Relaxed structures: Mg5Zn3O8

Biaxial strain was applied to Mg5Zn3O8 in the (0001) plane. Positive strain is tensile. The atoms and the rest of the lattice relaxed, so that the only stress is the imposed one.

Mg5Zn3O8 (R3m), unstable to distortion according to a learned potential, relaxed in PBE (VASP):
{"group": "R3m", "cell": {"a": 3.012, "c": 60.314}, "sites": [["Mg", "3a", 0, 0, 0.0852], ["Mg", "3a", 0, 0, 0.2071], ["Mg", "3a", 0, 0, 0.4998], ["Mg", "3a", 0, 0, 0.6241], ["Mg", "3a", 0, 0, 0.7925], ["O", "3a", 0, 0, 0.1461], ["O", "3a", 0, 0, 0.2695], ["O", "3a", 0, 0, 0.3121], ["O", "3a", 0, 0, 0.4389], ["O", "3a", 0, 0, 0.5602], ["O", "3a", 0, 0, 0.6877], ["O", "3a", 0, 0, 0.7321], ["O", "3a", 0, 0, 0.8534], ["Zn", "3a", 0, 0, 0], ["Zn", "3a", 0, 0, 0.3764], ["Zn", "3a", 0, 0, 0.9149]]}

Mg5Zn3O8 (R3m), -1% biaxial strain in the (0001) plane, relaxed in PBE (VASP):
{"group": "R3m", "cell": {"a": 2.982, "c": 60.563}, "sites": [["Mg", "3a", 0, 0, 0.2075], ["Mg", "3a", 0, 0, 0.3759], ["Mg", "3a", 0, 0, 0.5003], ["Mg", "3a", 0, 0, 0.793], ["Mg", "3a", 0, 0, 0.9148], ["O", "3a", 0, 0, 0.1466], ["O", "3a", 0, 0, 0.2678], ["O", "3a", 0, 0, 0.3122], ["O", "3a", 0, 0, 0.4398], ["O", "3a", 0, 0, 0.5611], ["O", "3a", 0, 0, 0.688], ["O", "3a", 0, 0, 0.7304], ["O", "3a", 0, 0, 0.8539], ["Zn", "3a", 0, 0, 0.0851], ["Zn", "3a", 0, 0, 0.6235], ["Zn", "3a", 0, 0, 0]]}

Mg5Zn3O8 (R3m), -0.5% biaxial strain in the (0001) plane, relaxed in PBE (VASP):
{"group": "R3m", "cell": {"a": 2.997, "c": 60.438}, "sites": [["Mg", "3a", 0, 0, 0.0852], ["Mg", "3a", 0, 0, 0.207], ["Mg", "3a", 0, 0, 0.4998], ["Mg", "3a", 0, 0, 0.6241], ["Mg", "3a", 0, 0, 0.7925], ["O", "3a", 0, 0, 0.1461], ["O", "3a", 0, 0, 0.2695], ["O", "3a", 0, 0, 0.312], ["O", "3a", 0, 0, 0.4389], ["O", "3a", 0, 0, 0.5602], ["O", "3a", 0, 0, 0.6877], ["O", "3a", 0, 0, 0.7321], ["O", "3a", 0, 0, 0.8534], ["Zn", "3a", 0, 0, 0], ["Zn", "3a", 0, 0, 0.3765], ["Zn", "3a", 0, 0, 0.9149]]}

Mg5Zn3O8 (R3m), +0.5% biaxial strain in the (0001) plane, relaxed in PBE (VASP):
{"group": "R3m", "cell": {"a": 3.027, "c": 60.193}, "sites": [["Mg", "3a", 0, 0, 0.2075], ["Mg", "3a", 0, 0, 0.3759], ["Mg", "3a", 0, 0, 0.5002], ["Mg", "3a", 0, 0, 0.7929], ["Mg", "3a", 0, 0, 0.9148], ["O", "3a", 0, 0, 0.1466], ["O", "3a", 0, 0, 0.2679], ["O", "3a", 0, 0, 0.3124], ["O", "3a", 0, 0, 0.4398], ["O", "3a", 0, 0, 0.5611], ["O", "3a", 0, 0, 0.6879], ["O", "3a", 0, 0, 0.7306], ["O", "3a", 0, 0, 0.8539], ["Zn", "3a", 0, 0, 0.0851], ["Zn", "3a", 0, 0, 0.6236], ["Zn", "3a", 0, 0, 0]]}

Mg5Zn3O8 (R3m), +1% biaxial strain in the (0001) plane, relaxed in PBE (VASP):
{"group": "R3m", "cell": {"a": 3.042, "c": 60.071}, "sites": [["Mg", "3a", 0, 0, 0.2075], ["Mg", "3a", 0, 0, 0.3759], ["Mg", "3a", 0, 0, 0.5002], ["Mg", "3a", 0, 0, 0.7929], ["Mg", "3a", 0, 0, 0.9148], ["O", "3a", 0, 0, 0.1466], ["O", "3a", 0, 0, 0.2679], ["O", "3a", 0, 0, 0.3124], ["O", "3a", 0, 0, 0.4397], ["O", "3a", 0, 0, 0.5612], ["O", "3a", 0, 0, 0.6878], ["O", "3a", 0, 0, 0.7306], ["O", "3a", 0, 0, 0.8539], ["Zn", "3a", 0, 0, 0.0851], ["Zn", "3a", 0, 0, 0.6236], ["Zn", "3a", 0, 0, 0.9999]]}

Mg5Zn3O8 (R3m), +1% biaxial strain in the (0001) plane, other dimensions held, relaxed in PBE (VASP):
{"group": "R3m", "cell": {"a": 3.042, "c": 60.314}, "sites": [["Mg", "3a", 0, 0, 0.2075], ["Mg", "3a", 0, 0, 0.3759], ["Mg", "3a", 0, 0, 0.5002], ["Mg", "3a", 0, 0, 0.7929], ["Mg", "3a", 0, 0, 0.9149], ["O", "3a", 0, 0, 0.1466], ["O", "3a", 0, 0, 0.2679], ["O", "3a", 0, 0, 0.3124], ["O", "3a", 0, 0, 0.4397], ["O", "3a", 0, 0, 0.5612], ["O", "3a", 0, 0, 0.6879], ["O", "3a", 0, 0, 0.7306], ["O", "3a", 0, 0, 0.8539], ["Zn", "3a", 0, 0, 0.0851], ["Zn", "3a", 0, 0, 0.6236], ["Zn", "3a", 0, 0, 0.9999]]}
